Crystal record: GeAs2STe3 (R3m)

This crystal was built from GeSb2STe3 (R3m; itself made from GeSb2Te4 by substitution) by replacing Sb by As.

Method
We optimised the atoms and lattice with plane-wave rev-vdW-DF2 in VASP, keeping the symmetry.

Computing times, on virtual CPUs of a shared server
Method | k-points | One run
rev-vdW-DF2 (VASP) | 9×9×9 | 2.8 min on 4 CPUs
r2SCAN+rVV10 (VASP) | 9×9×9 | 8.4 min on 2 CPUs
One run is the wall time to compute the 7-atom cell from scratch, at fixed geometry with those k-points, plus any analysis of its bands, orbitals and charges, which differs between methods.

Spin-orbit coupling is left out of the properties listed below, though the crystal holds Te. The formation energy's elemental references include the S8 molecule.

Structure
data_GeAs2STe3
_symmetry_space_group_name_H-M 'R3m'
_symmetry_Int_Tables_number 160
_cell_length_a 4.021
_cell_length_b 4.021
_cell_length_c 38.561
_cell_angle_alpha 90
_cell_angle_beta 90
_cell_angle_gamma 120
loop_
_atom_site_label
_atom_site_fract_x
_atom_site_fract_y
_atom_site_fract_z
S1 0 0 0.2936
Ge1 0 0 0.5792
As1 0 0 0.4238
As2 0 0 0.993
Te1 0 0 0.8723
Te2 0 0 0.1323
Te3 0 0 0.7058

Ge has 3 S at 2.96 and 3 Te at 2.79 Å.

Properties
Property | rev-vdW-DF2
Band gap (eV) | 0.05
Formation energy (eV/atom) | −0.065
Volume per atom (Å³) | 25.72

Stability
At 0 K, local-orbital LDA in the program CP2K finds no imaginary vibration at the zone centre.